Relaxed structures: Cu3Sn

Films of Cu3Sn with (111) faces were cut to different thicknesses. Each has the bulk's composition, and bare surfaces. The in-plane lattice was held at the bulk's, and all atoms relaxed.

Cu3Sn (Pm-3m), relaxed in r2SCAN+SOC:
{"group": "Pm-3m", "cell": {"a": 3.83}, "sites": [["Cu", "3c", 0, 0.5, 0.5], ["Sn", "1a", 0, 0, 0]]}

The (111) surface of Cu3Sn (Pm-3m), 4.4 Å film, relaxed in r2SCAN:
8
Lattice="5.4171 0 0 -2.7085 4.6913 0 0 0 15.2006" pbc="T T F"
Sn 2.709 1.564 6.236
Cu 0 1.55 6.599
Cu -1.366 3.916 6.599
Cu 1.366 3.916 6.599
Cu 1.342 0.775 8.601
Cu 4.075 0.775 8.601
Cu 2.709 3.141 8.601
Sn 0 3.128 8.965

The (111) surface of Cu3Sn (Pm-3m), 4.4 Å film, relaxed in PBEsol:
8
Lattice="5.3904 0 0 -2.6952 4.6683 0 0 0 15.2006" pbc="T T F"
Sn 2.695 1.556 6.25
Cu 0 1.545 6.599
Cu -1.357 3.896 6.599
Cu 1.357 3.896 6.599
Cu 1.338 0.773 8.601
Cu 4.052 0.773 8.601
Cu 2.695 3.123 8.601
Sn 0 3.112 8.951

The (111) surface of Cu3Sn (Pm-3m), 4.4 Å film, relaxed in r2SCAN+SOC:
8
Lattice="5.4163 0 0 -2.7081 4.6906 0 0 0 15.2006" pbc="T T F"
Sn 2.708 1.564 6.236
Cu 0 1.549 6.599
Cu -1.366 3.916 6.599
Cu 1.366 3.916 6.599
Cu 1.342 0.775 8.601
Cu 4.074 0.775 8.601
Cu 2.708 3.141 8.601
Sn 0 3.127 8.964

The (111) surface of Cu3Sn (Pm-3m), 6.6 Å film, relaxed in r2SCAN:
12
Lattice="5.4171 0 0 -2.7085 4.6913 0 0 0 17.4013" pbc="T T F"
Sn 2.709 1.564 6.221
Cu 0 1.49 6.597
Cu -1.418 3.946 6.597
Cu 1.418 3.946 6.597
Cu 1.354 0.782 8.701
Cu 4.063 0.782 8.701
Sn 0 3.128 8.701
Cu 2.709 3.128 8.701
Cu 2.709 0.074 10.804
Cu 1.418 2.309 10.804
Cu 3.999 2.309 10.804
Sn 0 0 11.18

The (111) surface of Cu3Sn (Pm-3m), 6.6 Å film, relaxed in PBEsol:
12
Lattice="5.3904 0 0 -2.6952 4.6683 0 0 0 17.4013" pbc="T T F"
Sn 2.695 1.556 6.245
Cu 0 1.487 6.599
Cu -1.408 3.925 6.599
Cu 1.408 3.925 6.599
Cu 1.348 0.778 8.701
Cu 4.043 0.778 8.701
Sn 0 3.112 8.701
Cu 2.695 3.112 8.701
Cu 2.695 0.069 10.802
Cu 1.408 2.299 10.802
Cu 3.983 2.299 10.802
Sn 0 0 11.156

The (111) surface of Cu3Sn (Pm-3m), 6.6 Å film, relaxed in r2SCAN+SOC:
12
Lattice="5.4163 0 0 -2.7081 4.6906 0 0 0 17.4013" pbc="T T F"
Sn 2.708 1.564 6.224
Cu 0 1.49 6.596
Cu -1.418 3.946 6.596
Cu 1.418 3.946 6.596
Cu 1.354 0.782 8.701
Cu 4.062 0.782 8.701
Sn 0 3.127 8.701
Cu 2.708 3.127 8.701
Cu 2.708 0.074 10.805
Cu 1.418 2.308 10.805
Cu 3.998 2.308 10.805
Sn 0 0 11.177

The (111) surface of Cu3Sn (Pm-3m), 8.8 Å film, relaxed in r2SCAN:
16
Lattice="5.4171 0 0 -2.7085 4.6913 0 0 0 19.6019" pbc="T T F"
Sn 2.709 1.564 6.179
Cu 0 1.474 6.627
Cu -1.432 3.954 6.627
Cu 1.432 3.954 6.627
Cu 1.404 0.811 8.706
Cu 4.013 0.811 8.706
Sn 0 3.128 8.713
Cu 2.709 3.07 8.706
Sn 0 0 10.889
Cu 2.709 0.058 10.896
Cu 1.404 2.317 10.896
Cu 4.013 2.317 10.896
Cu 0 1.654 12.975
Cu -1.277 3.865 12.975
Cu 1.277 3.865 12.975
Sn 2.709 1.564 13.423

The (111) surface of Cu3Sn (Pm-3m), 8.8 Å film, relaxed in PBEsol:
16
Lattice="5.3904 0 0 -2.6952 4.6683 0 0 0 19.6019" pbc="T T F"
Sn 2.695 1.556 6.217
Cu 0 1.473 6.633
Cu -1.42 3.932 6.633
Cu 1.42 3.932 6.633
Cu 1.393 0.804 8.714
Cu 3.997 0.804 8.714
Sn 0 3.112 8.712
Cu 2.695 3.059 8.714
Sn 0 0 10.89
Cu 2.695 0.053 10.888
Cu 1.393 2.308 10.888
Cu 3.997 2.308 10.888
Cu 0 1.64 12.969
Cu -1.275 3.848 12.969
Cu 1.275 3.848 12.969
Sn 2.695 1.556 13.385

The (111) surface of Cu3Sn (Pm-3m), 8.8 Å film, relaxed in r2SCAN+SOC:
16
Lattice="5.4163 0 0 -2.7081 4.6906 0 0 0 19.6019" pbc="T T F"
Sn 2.708 1.564 6.179
Cu 0 1.474 6.626
Cu -1.431 3.953 6.626
Cu 1.431 3.953 6.626
Cu 1.404 0.81 8.705
Cu 4.013 0.81 8.705
Sn 0 3.127 8.712
Cu 2.708 3.07 8.705
Sn 0 0 10.89
Cu 2.708 0.057 10.896
Cu 1.404 2.317 10.896
Cu 4.013 2.317 10.896
Cu 0 1.653 12.976
Cu -1.277 3.864 12.976
Cu 1.277 3.864 12.976
Sn 2.708 1.564 13.423
